Computed properties of Sc6NiPd2Zn3 (Cmmm)

This crystal was modelled from Sc2PdZn (P4/mmm) by replacing 33.3% of the Pd by Ni in an ordered pattern.

We optimised the atoms and lattice with plane-wave PBEsol, keeping the symmetry. For comparison we relaxed it with the hybrid HSE06 and the machine-learned potential MACE-MPA-0.

Computing times, on virtual CPUs of a shared AMD EPYC server
Method | k-points | One run
PBEsol | 7×5×7 | 75 s on 1 CPU
r2SCAN | 7×5×7 | 72 s on 1 CPU
HSE06 | 7×5×7 | 1.9 min on 12 CPUs
HSEsol | 7×5×7 | 64 s on 12 CPUs
MACE-MPA-0 | n/a | under 1 s on 1 CPU
One run is the wall time to compute the 12-atom cell from scratch, at fixed geometry with those k-points, plus any analysis of its bands, orbitals and charges, which differs between methods.

The properties listed below are for a state with no moment on Ni. HSE06 tends to make a metal's bands too wide and its moments too large, so a GGA is often nearer to measurement. The density of states is a broadened average over interpolated bands, and can be 20% or more from the value at the Fermi level itself.

The crystal is orthorhombic (Cmmm). Its primitive cell in POSCAR format:
Sc6NiPd2Zn3
1.0
-3.2674 -3.2674 0
0 0 -6.4956
3.2684 -6.5357 0
Sc Zn Ni Pd
6 3 1 2
Direct
0 0.759 0
0.3369 0.7567 0.3262
0.6631 0.7567 0.6738
0 0.241 0
0.3369 0.2433 0.3262
0.6631 0.2433 0.6738
0.5 0.5 0
0.8314 0.5 0.3371
0.1686 0.5 0.6629
0.5 0 0
0.832 0 0.3361
0.168 0 0.6639

At 0 K, PBEsol finds no imaginary vibration at the zone centre, though MACE-MPA-0 finds a vibration that is very soft or unstable. Its PBEsol energy of mixing from Sc2PdZn and Sc2NiZn in the P4/mmm structure is +6 meV/atom.

Property | PBEsol | HSE06 | MACE-MPA-0
Formation energy (eV/atom) | −0.572 | −0.634 | −0.572
Volume per atom (Å³) | 17.34 | 18.07 | 18.03
Bulk modulus (GPa) | 100 | 94 | 77
Density of states within 0.4 eV of E_F (states/eV per atom) | 0.73 | 0.51 | n/a
Shear modulus (GPa) | 44 | 51 | 40
Debye temperature from elasticity (K) | 352 | 381 | 335

It has no band gap in PBEsol. It has none in HSE06 or HSEsol either.